Relaxed structures: Ta3WMo2

The outermost plane of Mo on both faces of a (100) film of Ta3WMo2 was replaced by Cr, Nb or Ru. The film has 24 atoms in its cell. They relaxed, at the in-plane lattice that an earlier step gave it.

A (100) film of Ta3WMo2, about 9 Å thick (on the ordered crystal's own axes), relaxed in PBEsol:
24
Lattice="9.5924 0 0 0 4.4614 0 0 0 19.8967" pbc="T T F"
Ta 0 2.231 6.506
Ta 3.201 2.231 6.486
Ta 6.391 2.231 6.486
Mo 1.598 0 6.631
Mo 7.995 0 6.631
W 4.796 0 6.678
W 0 0 8.792
Mo 3.2 0 8.803
Mo 6.392 0 8.803
Ta 1.608 2.231 8.782
Ta 4.796 2.231 8.799
Ta 7.985 2.231 8.782
Mo 1.596 0 11.094
W 4.796 0 11.105
Mo 7.996 0 11.094
Ta 0 2.231 11.098
Ta 3.188 2.231 11.115
Ta 6.404 2.231 11.115
W 0 0 13.219
Mo 3.198 0 13.265
Mo 6.394 0 13.265
Ta 1.595 2.231 13.41
Ta 4.796 2.231 13.39
Ta 7.997 2.231 13.41

A (100) film of Ta3WMo2, about 9 Å thick (on the ordered crystal's own axes), with Cr for the outermost Mo, relaxed in PBEsol:
24
Lattice="9.5924 0 0 0 4.4614 0 0 0 19.9244" pbc="T T F"
Ta 3.156 2.231 6.533
Ta 6.436 2.231 6.533
Ta 0 2.231 6.578
W 4.796 0 6.71
Cr 1.584 0 6.861
Cr 8.008 0 6.861
W 0 0 8.815
Mo 3.187 0 8.794
Mo 6.405 0 8.794
Ta 1.602 2.231 8.812
Ta 4.796 2.231 8.79
Ta 7.991 2.231 8.812
Mo 1.609 0 11.13
W 4.796 0 11.109
Mo 7.983 0 11.13
Ta 0 2.231 11.134
Ta 3.195 2.231 11.112
Ta 6.398 2.231 11.112
Cr 3.212 0 13.063
Cr 6.38 0 13.063
W 0 0 13.215
Ta 4.796 2.231 13.346
Ta 1.64 2.231 13.391
Ta 7.952 2.231 13.391

A (100) film of Ta3WMo2, about 9 Å thick (on the ordered crystal's own axes), with Nb for the outermost Mo, relaxed in PBEsol:
24
Lattice="9.5924 0 0 0 4.4614 0 0 0 19.9244" pbc="T T F"
Nb 1.611 0 6.546
Nb 7.982 0 6.546
Ta 0 2.231 6.505
Ta 3.245 2.231 6.502
Ta 6.347 2.231 6.502
W 4.796 0 6.694
W 0 0 8.824
Mo 3.201 0 8.837
Mo 6.392 0 8.837
Ta 1.611 2.231 8.781
Ta 4.796 2.231 8.825
Ta 7.981 2.231 8.781
Mo 1.595 0 11.088
W 4.796 0 11.101
Mo 7.997 0 11.088
Ta 0 2.231 11.099
Ta 3.185 2.231 11.144
Ta 6.408 2.231 11.144
W 0 0 13.231
Nb 3.185 0 13.379
Nb 6.407 0 13.379
Ta 1.551 2.231 13.422
Ta 4.796 2.231 13.419
Ta 8.041 2.231 13.422

A (100) film of Ta3WMo2, about 9 Å thick (on the ordered crystal's own axes), with Ru for the outermost Mo, relaxed in PBEsol:
24
Lattice="9.5924 0 0 0 4.4614 0 0 0 19.9244" pbc="T T F"
Ta 0 2.231 6.496
Ta 3.171 2.231 6.512
Ta 6.422 2.231 6.512
Ru 1.56 0 6.72
W 4.796 0 6.699
Ru 8.032 0 6.72
W 0 0 8.793
Mo 3.211 0 8.805
Mo 6.382 0 8.805
Ta 1.603 2.231 8.805
Ta 4.796 2.231 8.829
Ta 7.989 2.231 8.805
Mo 1.586 0 11.119
W 4.796 0 11.132
Mo 8.007 0 11.119
Ta 0 2.231 11.095
Ta 3.193 2.231 11.119
Ta 6.4 2.231 11.119
W 0 0 13.226
Ru 3.236 0 13.205
Ru 6.357 0 13.205
Ta 1.625 2.231 13.413
Ta 4.796 2.231 13.428
Ta 7.967 2.231 13.413
